Relaxed structures: Ga7P3As3Sb

In Ga7P3As3Sb, one As atom in 6 (site 2 of 3) was replaced by Si, S or Sn. All runs used one cell of 28 atoms, in which the atoms and the lattice relaxed.

Ga7P3As3Sb (Imm2), relaxed in r2SCAN:
{"group": "Imm2", "cell": {"a": 3.988, "b": 3.988, "c": 39.487}, "sites": [["As", "2b", 0, 0.5, 0.2466], ["As", "2b", 0, 0.5, 0.5406], ["As", "2b", 0, 0.5, 0.9685], ["Ga", "2a", 0, 0, 0.0046], ["Ga", "2a", 0, 0, 0.1436], ["Ga", "2a", 0, 0, 0.2825], ["Ga", "2a", 0, 0, 0.4325], ["Ga", "2a", 0, 0, 0.5766], ["Ga", "2a", 0, 0, 0.7106], ["Ga", "2a", 0, 0, 0.8496], ["P", "2b", 0, 0.5, 0.1101], ["P", "2b", 0, 0.5, 0.6771], ["P", "2b", 0, 0.5, 0.8161], ["Sb", "2b", 0, 0.5, 0.3911]]}

Ga7P3As3Sb (Imm2), relaxed in PBEsol:
{"group": "Imm2", "cell": {"a": 3.979, "b": 3.98, "c": 39.395}, "sites": [["As", "2b", 0, 0.5, 0.2465], ["As", "2b", 0, 0.5, 0.5407], ["As", "2b", 0, 0.5, 0.9685], ["Ga", "2a", 0, 0, 0.0046], ["Ga", "2a", 0, 0, 0.1436], ["Ga", "2a", 0, 0, 0.2825], ["Ga", "2a", 0, 0, 0.4325], ["Ga", "2a", 0, 0, 0.5767], ["Ga", "2a", 0, 0, 0.7105], ["Ga", "2a", 0, 0, 0.8495], ["P", "2b", 0, 0.5, 0.1102], ["P", "2b", 0, 0.5, 0.6771], ["P", "2b", 0, 0.5, 0.8161], ["Sb", "2b", 0, 0.5, 0.391]]}

Si substituting for As (site 2 of 3) in Ga7P3As3Sb (Imm2), 1 in 6, relaxed in r2SCAN:
28
Lattice="3.9728 3.9571 0 3.9716 -3.956 0 -1.9864 -1.9786 -19.9321" pbc="T T T"
Ga 1.942 -1.978 -19.678
Ga 2.031 1.978 -19.678
Si 0 -1.978 -18.304
As 3.972 -1.978 -18.308
Ga 0 -0.047 -16.89
Ga 3.972 0.048 -16.89
P 1.986 -3.956 -15.541
P 1.986 0 -15.541
Ga 1.983 -1.978 -14.22
Ga 1.989 1.979 -14.22
P 0 -1.978 -12.873
P 3.972 -1.978 -12.879
Ga 3.971 -3.955 -11.556
Ga 3.973 0 -11.556
As 1.986 -3.956 -10.117
As 1.986 0 -10.119
Ga 1.985 -1.977 -8.7
Ga 1.987 1.978 -8.7
P 3.972 -1.978 -7.353
P 3.972 1.979 -7.352
Ga 3.97 -3.956 -6.029
Ga 3.974 0 -6.029
Sb 1.986 0 -4.353
Sb 5.958 0.001 -4.344
Ga 1.986 -1.974 -2.641
Ga 1.986 1.974 -2.641
As 3.972 -1.978 -1.234
As 3.972 1.979 -1.234

Si substituting for As (site 2 of 3) in Ga7P3As3Sb (Imm2), 1 in 6, relaxed in PBEsol:
28
Lattice="3.9634 3.9468 0 3.9619 -3.9453 0 -1.9817 -1.9734 -19.8904" pbc="T T T"
Ga 1.937 -1.973 -19.632
Ga 2.025 1.973 -19.632
Si 0 -1.973 -18.262
As 3.962 -1.972 -18.266
Ga 0 -0.046 -16.851
Ga 3.963 0.047 -16.851
P 1.981 -3.946 -15.509
P 1.981 0 -15.509
Ga 1.978 -1.973 -14.191
Ga 1.985 1.973 -14.191
P 3.962 -1.972 -12.856
P 0 -1.973 -12.85
Ga 3.961 -3.944 -11.537
Ga 3.963 0 -11.537
As 1.981 -3.946 -10.099
As 1.981 0 -10.101
Ga 1.98 -1.972 -8.681
Ga 1.982 1.972 -8.681
P 3.962 -1.972 -7.339
P 3.963 1.974 -7.338
Ga 3.96 -3.945 -6.019
Ga 3.965 0 -6.019
Sb 1.981 0 -4.346
Sb 5.944 0.001 -4.335
Ga 1.981 -1.967 -2.635
Ga 1.982 1.968 -2.635
As 3.962 -1.972 -1.227
As 3.963 1.974 -1.227

S substituting for As (site 2 of 3) in Ga7P3As3Sb (Imm2), 1 in 6, relaxed in r2SCAN:
28
Lattice="4.0172 3.9965 0 4.0174 -3.9968 0 -2.0086 -1.9983 -19.5925" pbc="T T T"
Ga 2.013 -1.998 -19.381
Ga 6.022 -1.999 -19.381
S 0 -1.998 -17.963
As 4.017 -1.998 -17.993
Ga 4.017 -3.978 -16.563
Ga 4.018 -0.019 -16.563
P 2.009 -3.997 -15.306
P 2.009 0 -15.308
Ga 2.023 -1.998 -13.978
Ga 6.011 -1.999 -13.978
P 0 -1.998 -12.7
P 4.017 -1.998 -12.677
Ga 0 -0.005 -11.363
Ga 4.017 0.005 -11.363
As 2.009 -3.997 -9.957
As 2.009 0 -9.958
Ga 2.011 -1.998 -8.537
Ga 6.024 -1.999 -8.537
P 4.017 -1.998 -7.216
P 4.017 1.998 -7.219
Ga 0.005 -0.001 -5.898
Ga 4.013 0.001 -5.898
Sb 2.009 0 -4.253
Sb 6.026 0 -4.265
Ga 2.009 -2.007 -2.625
Ga 6.026 -1.99 -2.625
As 4.017 -1.998 -1.191
As 4.017 1.998 -1.192

S substituting for As (site 2 of 3) in Ga7P3As3Sb (Imm2), 1 in 6, relaxed in PBEsol:
28
Lattice="4.0016 3.9941 0 4.0019 -3.9943 0 -2.0008 -1.9971 -19.5429" pbc="T T T"
Ga 1.998 -1.997 -19.333
Ga 2.004 1.997 -19.333
S 0 -1.997 -17.917
As 4.002 -1.997 -17.94
Ga 4.002 -3.981 -16.521
Ga 4.002 -0.014 -16.521
P 2.001 -3.994 -15.262
P 2.001 0 -15.262
Ga 2.018 -1.997 -13.944
Ga 5.985 -1.997 -13.944
P 0 -1.997 -12.67
P 4.002 -1.997 -12.641
Ga 0.001 -0.007 -11.339
Ga 4.001 0.007 -11.339
As 2.001 -3.994 -9.932
As 2.001 0 -9.93
Ga 2.004 -1.999 -8.515
Ga 6 -1.996 -8.515
P 4.002 -1.997 -7.195
P 4.002 1.997 -7.2
Ga 0.01 -0.002 -5.888
Ga 3.992 0.002 -5.888
Sb 6.003 0 -4.262
Sb 2.001 0 -4.233
Ga 2.002 -2.015 -2.62
Ga 6.002 -1.98 -2.62
As 4.002 -1.997 -1.188
As 4.002 1.997 -1.189

Sn substituting for As (site 2 of 3) in Ga7P3As3Sb (Imm2), 1 in 6, relaxed in r2SCAN:
28
Lattice="3.9868 3.9849 0 3.9868 -3.9849 0 -1.9934 -1.9924 -20.1341" pbc="T T T"
Ga 2.058 -1.993 -20.068
Ga 5.915 -1.992 -20.068
Sn 0 -1.992 -18.512
As 3.987 -1.992 -18.501
Ga 3.987 -3.937 -16.92
Ga 3.987 -0.048 -16.92
P 1.993 -3.985 -15.585
P 1.993 0 -15.586
Ga 1.967 -1.992 -14.256
Ga 2.02 1.992 -14.256
P 0 -1.992 -12.906
P 3.987 -1.992 -12.949
Ga 3.985 -3.975 -11.607
Ga 3.989 -0.01 -11.607
As 1.993 -3.985 -10.178
As 1.993 0 -10.186
Ga 1.99 -1.987 -8.766
Ga 1.997 1.987 -8.766
P 3.987 -1.992 -7.435
P 3.987 1.992 -7.429
Ga 3.97 -3.983 -6.111
Ga 4.004 -0.002 -6.111
Sb 1.993 0 -4.487
Sb 5.98 0 -4.424
Ga 1.993 -1.956 -2.808
Ga 1.994 1.956 -2.808
As 3.987 -1.992 -1.381
As 3.987 1.992 -1.38

Sn substituting for As (site 2 of 3) in Ga7P3As3Sb (Imm2), 1 in 6, relaxed in PBEsol:
28
Lattice="3.9754 3.9732 0 3.9754 -3.9732 0 -1.9877 -1.9866 -20.0968" pbc="T T T"
Ga 2.056 -1.987 -20.026
Ga 5.895 -1.986 -20.026
Sn 0 -1.987 -18.475
As 3.975 -1.987 -18.46
Ga 3.975 -3.925 -16.885
Ga 3.976 -0.048 -16.885
P 1.988 -3.973 -15.554
P 1.988 0 -15.556
Ga 1.96 -1.986 -14.23
Ga 2.016 1.986 -14.23
P 0 -1.987 -12.882
P 3.975 -1.987 -12.931
Ga 3.972 -3.961 -11.59
Ga 3.978 -0.012 -11.59
As 1.988 -3.973 -10.16
As 1.988 0 -10.171
Ga 1.983 -1.98 -8.75
Ga 1.992 1.98 -8.75
P 3.975 -1.987 -7.424
P 3.975 1.987 -7.416
Ga 3.954 -3.971 -6.104
Ga 3.997 -0.002 -6.104
Sb 1.988 0 -4.487
Sb 5.963 0 -4.412
Ga 1.987 -1.945 -2.802
Ga 1.989 1.945 -2.802
As 3.975 -1.987 -1.376
As 3.975 1.987 -1.375
